Relaxed structures: In2CS

The amount of Hg in In2CS was varied, by putting it in place of one In atom (3-fold site) in cells of 28, 16 and 8 atoms. In each cell the atoms and the lattice relaxed.

Hg substituting for In (3-fold site) in In2CS (R3m), 7.14% Hg, spin-polarized, relaxed in PBEsol (VASP):
{"group": "R3", "cell": {"a": 10.033, "c": 19.922}, "sites": [["C", "3a", 0, 0, 0.5742], ["C", "9b", 0.0467, 0.2384, 0.2412], ["C", "9b", 0.1381, 0.7153, 0.5735], ["Hg", "3a", 0, 0, 0.9213], ["In", "3a", 0, 0, 0.4657], ["In", "9b", 0.0466, 0.2356, 0.1327], ["In", "9b", 0.047, 0.238, 0.5961], ["In", "9b", 0.1412, 0.7152, 0.4654], ["In", "9b", 0.143, 0.7136, 0.9295], ["S", "3a", 0, 0, 0.0686], ["S", "9b", 0.048, 0.238, 0.7347], ["S", "9b", 0.1456, 0.7171, 0.0669]]}

Hg substituting for In (3-fold site) in In2CS (R3m), 12.5% Hg, relaxed in PBEsol (VASP):
{"group": "R3m", "cell": {"a": 7.575, "c": 19.978}, "sites": [["C", "3a", 0, 0, 0.5038], ["C", "9b", 0.1699, 0.3398, 0.8355], ["Hg", "3a", 0, 0, 0.8494], ["In", "3a", 0, 0, 0.3952], ["In", "9b", 0.167, 0.334, 0.1924], ["In", "9b", 0.1712, 0.3424, 0.7273], ["S", "3a", 0, 0, 0.9931], ["S", "9b", 0.167, 0.3339, 0.3309]]}

Hg substituting for In (3-fold site) in In2CS (R3m), 25% Hg, relaxed in PBEsol (VASP):
8
Lattice="3.783 0 0 -1.8915 -3.2761 0 0 -2.1841 -13.4834" pbc="T T T"
In 0 -2.184 -11.384
S 1.891 -3.276 -10.126
Hg 1.891 -3.276 -7.14
C 0 -4.368 -6.746
In 1.891 -1.092 -4.568
S 0 -2.184 -3.271
In 0 -2.184 -0.507
C 1.891 -3.276 -0.079
